Relaxed structures: LiBr

The amount of Mn in LiBr was varied, by putting it in place of one Li atom in cells of 54, 32 and 16 atoms. In each cell the atoms and the lattice relaxed.

Mn substituting for Li in LiBr (Fm-3m), 3.7% Mn, spin-polarized, relaxed in PBE (GPAW):
{"group": "Fm-3m", "cell": {"a": 16.567}, "sites": [["Br", "4b", 0, 0, 0.5], ["Br", "24e", 0, 0, 0.1667], ["Br", "32f", 0.1666, 0.1666, 0.1666], ["Br", "48i", 0, 0.1665, 0.3335], ["Li", "24e", 0, 0, 0.3344], ["Li", "32f", 0.1667, 0.1667, 0.3333], ["Li", "48h", 0, 0.1671, 0.1671], ["Mn", "4a", 0, 0, 0]]}

Mn substituting for Li in LiBr (Fm-3m), 6.25% Mn, spin-polarized, relaxed in PBE (GPAW):
{"group": "Im-3m", "cell": {"a": 11.044}, "sites": [["Br", "8c", 0.25, 0.25, 0.25], ["Br", "12d", 0, 0.25, 0.5], ["Br", "12e", 0, 0, 0.2499], ["Li", "6b", 0, 0, 0.5], ["Li", "24h", 0, 0.2504, 0.2504], ["Mn", "2a", 0, 0, 0]]}

Mn substituting for Li in LiBr (Fm-3m), 12.5% Mn, spin-polarized, relaxed in PBE (GPAW):
{"group": "Fm-3m", "cell": {"a": 11.068}, "sites": [["Br", "8c", 0.25, 0.25, 0.25], ["Br", "24e", 0, 0, 0.2507], ["Li", "4b", 0, 0, 0.5], ["Li", "24d", 0, 0.25, 0.25], ["Mn", "4a", 0, 0, 0]]}
